Relaxed structures: MgZn2O3

Films of MgZn2O3 with (100) faces were cut to different thicknesses. Each has the bulk's composition, and bare surfaces. Indices refer to the conventional cell of the ordered crystal (C2/m). On the cubic axes of the simpler crystal in which Mg and Zn aren't told apart, (100) is of the type {110}. The in-plane lattice was held at the bulk's, and all atoms relaxed.

MgZn2O3 (C2/m), relaxed in LDA (Quantum ESPRESSO):
{"group": "C2/m", "cell": {"a": 9.387, "b": 4.199, "c": 5.938, "beta": 108.4}, "sites": [["Mg", "4i", 0.1645, 0, 0.3317], ["O", "2a", 0, 0, 0], ["O", "2c", 0, 0, 0.5], ["O", "4i", 0.1678, 0.5, 0.3371], ["O", "4i", 0.1687, 0.5, 0.8326], ["Zn", "2b", 0, 0.5, 0], ["Zn", "2d", 0, 0.5, 0.5], ["Zn", "4i", 0.1676, 0, 0.8327]]}

The (100) surface of MgZn2O3 (C2/m), 4.5 Å film, relaxed in LDA (Quantum ESPRESSO):
12
Lattice="4.1993 0 0 0 5.9383 0 0 0 16.0119" pbc="T T F"
O 0 0.003 6.532
Zn 2.1 0.003 6.588
O 0 2.972 6.591
Mg 2.1 2.972 6.641
Zn 0 1.488 8.006
O 2.1 1.488 8.006
Zn 0 4.457 8.006
O 2.1 4.457 8.006
O 0 0.003 9.421
Mg 2.1 0.003 9.371
Zn 2.1 2.972 9.424
O 0 2.972 9.48

The (100) surface of MgZn2O3 (C2/m), 8.9 Å film, relaxed in LDA (Quantum ESPRESSO):
24
Lattice="4.1993 0 0 0 5.9383 0 0 0 20.4729" pbc="T T F"
O 0 5.936 6.542
Zn 2.1 -0.001 6.634
O 0 2.973 6.569
Mg 2.1 2.975 6.676
Zn 0 1.49 7.899
Zn 0 4.45 7.913
O 2.1 1.473 7.978
O 2.1 4.471 7.986
O 0 0.028 9.51
Mg 2.1 0.004 9.508
O 0 2.962 9.525
Zn 2.1 2.959 9.567
Zn 0 4.473 10.906
O 2.1 4.47 10.948
Mg 0 1.49 10.965
O 2.1 1.466 10.963
O 0 0.021 12.495
O 0 2.961 12.487
Zn 2.1 0.004 12.574
Zn 2.1 2.982 12.56
Zn 0 1.495 13.839
Mg 0 4.458 13.797
O 2.1 1.496 13.931
O 2.1 4.459 13.904

The (100) surface of MgZn2O3 (C2/m), 13.4 Å film, relaxed in LDA (Quantum ESPRESSO):
36
Lattice="4.1993 0 0 0 5.9383 0 0 0 24.9339" pbc="T T F"
O 0 5.933 6.54
O 0 2.972 6.569
Zn 2.1 5.936 6.627
Mg 2.1 2.973 6.668
Zn 0 1.488 7.903
Zn 0 4.45 7.921
O 2.1 1.472 7.974
O 2.1 4.468 7.985
O 0 0.026 9.505
Mg 2.1 0.001 9.494
O 0 2.962 9.522
Zn 2.1 2.964 9.538
Mg 0 1.491 10.989
O 2.1 1.47 10.965
Zn 0 4.469 10.952
O 2.1 4.469 10.96
O 0 0.006 12.467
Zn 2.1 0.006 12.467
O 0 2.975 12.467
Zn 2.1 2.975 12.467
Mg 0 4.46 13.945
Zn 0 1.482 13.982
O 2.1 1.482 13.974
O 2.1 4.481 13.969
Mg 2.1 0.012 15.44
O 0 2.989 15.412
Zn 2.1 2.987 15.396
O 0 5.925 15.429
O 2.1 1.483 16.949
Zn 0 1.501 17.013
Zn 0 4.463 17.031
O 2.1 4.479 16.959
Zn 2.1 0.015 18.307
Mg 2.1 2.978 18.266
O 0 0.018 18.394
O 0 2.979 18.365
